Relaxed structures: TaNbC2

In TaNbC2, every Ta atom was replaced by V or Hf. Each began in the structure of TaNbC2, and the atoms and the lattice relaxed within its symmetry.

VNbC2 (P-6m2), relaxed in PBE (Quantum ESPRESSO):
{"group": "P-6m2", "cell": {"a": 3.044, "c": 10.31}, "sites": [["C", "1b", 0, 0, 0.5], ["C", "1c", "1/3", "2/3", 0], ["C", "2i", "2/3", "1/3", 0.2682], ["Nb", "2g", 0, 0, 0.1413], ["V", "2h", "1/3", "2/3", 0.3721]]}

VNbC2 (P-6m2), held on the lattice of TaNbC2, relaxed in PBE (Quantum ESPRESSO):
{"group": "P-6m2", "cell": {"a": 3.145, "c": 10.732}, "sites": [["C", "1b", 0, 0, 0.5], ["C", "1c", "1/3", "2/3", 0], ["C", "2i", "2/3", "1/3", 0.2657], ["Nb", "2g", 0, 0, 0.141], ["V", "2h", "1/3", "2/3", 0.3706]]}
